Crystal record: BiSb3Se2S4 (Pm)

This crystal was modelled from BiSb3Se6 (R3m; itself made from BiSb3Te6 by substitution) by replacing 66.7% of the Se by S in an ordered pattern.

Structure relaxed by rev-vdW-DF2 in the program VASP. Also run on that structure: the hybrid PBEsol0 (VASP).

Computing times, on virtual CPUs of a shared server
Method | k-points | One run
rev-vdW-DF2 (VASP) | 5×3×1 | 3.9 min on 2 CPUs
PBEsol0 (VASP) | 3×2×1 | 4.8 min on 6 CPUs
One run is the wall time to compute the 20-atom cell from scratch, at fixed geometry with those k-points, plus any analysis of its bands, orbitals and charges, which differs between methods.

Spin-orbit coupling is left out of the properties listed below, though the crystal holds Bi. The formation energy's elemental references include the S8 molecule.

Band gap (eV): rev-vdW-DF2 gives 0.15, PBEsol0 gives 1.13
Formation energy (eV/atom): rev-vdW-DF2 gives −0.360
Volume per atom (Å³): rev-vdW-DF2 gives 25.74

The rev-vdW-DF2 gap is so narrow that the bands may be crossed or inverted. mBJ in the program VASP has no result, as it failed a test of convergence.

Its rev-vdW-DF2 energy of mixing from BiSb3Se6 and BiSb3S6 in the Cm structure is −7 meV/atom.

The crystal is monoclinic (Pm). Its primitive cell in fractional coordinates:
a, b, c = 3.986, 6.911, 18.848 Å; α, β, γ = 97.5°, 90°, 90°
S 0 0.3967 0.1689
S 0.5 0.3957 0.6743
S 0 0.1043 0.324
S 0.5 0.1026 0.8288
S 0 0.0065 0.9992
S 0.5 0.4927 0.9984
S 0.5 0.0028 0.5049
S 0 0.5001 0.5034
Se 0.5 0.8934 0.1801
Se 0 0.8984 0.6848
Se 0.5 0.6007 0.314
Se 0 0.6058 0.8177
Sb 0.5 0.8033 0.9014
Sb 0 0.296 0.9063
Sb 0 0.6962 0.0965
Sb 0.5 0.2034 0.0916
Sb 0.5 0.6986 0.6004
Sb 0 0.2037 0.598
Bi 0 0.8011 0.4029
Bi 0.5 0.298 0.4042